Relaxed structures: Ge4SSe2Te

A uniaxial stress strained Ge4SSe2Te along [010]. Positive strain is tensile. Indices refer to the conventional cell of the ordered crystal (Pm). The atoms and the rest of the lattice relaxed, so that the only stress is the imposed one.

Ge4SSe2Te (Pm), +1.5% uniaxial strain along [010], relaxed in rev-vdW-DF2 (VASP):
{"group": "Pm", "cell": {"a": 4.402, "b": 3.977, "c": 11.047, "beta": 90.58}, "sites": [["Ge", "1a", 0.574, 0, 0.3674], ["Ge", "1a", 0.8699, 0, 0.8802], ["Ge", "1b", 0.1185, 0.5, 0.1102], ["Ge", "1b", 0.4002, 0.5, 0.6393], ["S", "1b", 0.5162, 0.5, 0.8545], ["Se", "1a", 0.0079, 0, 0.6536], ["Se", "1a", 0.5047, 0, 0.136], ["Te", "1b", 0.0086, 0.5, 0.3588]]}

Ge4SSe2Te (Pm), +3% uniaxial strain along [010], relaxed in rev-vdW-DF2 (VASP):
{"group": "Pm", "cell": {"a": 4.342, "b": 4.036, "c": 11.071, "beta": 90.57}, "sites": [["Ge", "1a", 0.5712, 0, 0.3655], ["Ge", "1a", 0.8728, 0, 0.8788], ["Ge", "1b", 0.1158, 0.5, 0.1116], ["Ge", "1b", 0.4032, 0.5, 0.6411], ["S", "1b", 0.5158, 0.5, 0.8555], ["Se", "1a", 0.0068, 0, 0.6528], ["Se", "1a", 0.5051, 0, 0.1351], ["Te", "1b", 0.0093, 0.5, 0.3597]]}

Ge4SSe2Te (Pm), +4.5% uniaxial strain along [010], relaxed in rev-vdW-DF2 (VASP):
{"group": "Pm", "cell": {"a": 4.28, "b": 4.095, "c": 11.115, "beta": 90.46}, "sites": [["Ge", "1a", 0.5668, 0, 0.3627], ["Ge", "1a", 0.8766, 0, 0.8766], ["Ge", "1b", 0.1116, 0.5, 0.1147], ["Ge", "1b", 0.4079, 0.5, 0.6428], ["S", "1b", 0.5155, 0.5, 0.8562], ["Se", "1a", 0.0067, 0, 0.6516], ["Se", "1a", 0.5055, 0, 0.1338], ["Te", "1b", 0.0096, 0.5, 0.3617]]}

Ge4SSe2Te (Pm), +4.5% uniaxial strain along [010], other dimensions held, relaxed in rev-vdW-DF2 (VASP):
{"group": "Pm", "cell": {"a": 4.468, "b": 4.095, "c": 11.014, "beta": 90.65}, "sites": [["Ge", "1a", 0.5766, 0, 0.3668], ["Ge", "1a", 0.8672, 0, 0.8796], ["Ge", "1b", 0.1215, 0.5, 0.1097], ["Ge", "1b", 0.3976, 0.5, 0.6413], ["S", "1b", 0.525, 0.5, 0.8549], ["Se", "1a", 0.0162, 0, 0.6545], ["Se", "1a", 0.4955, 0, 0.1357], ["Te", "1b", 0.0005, 0.5, 0.3574]]}
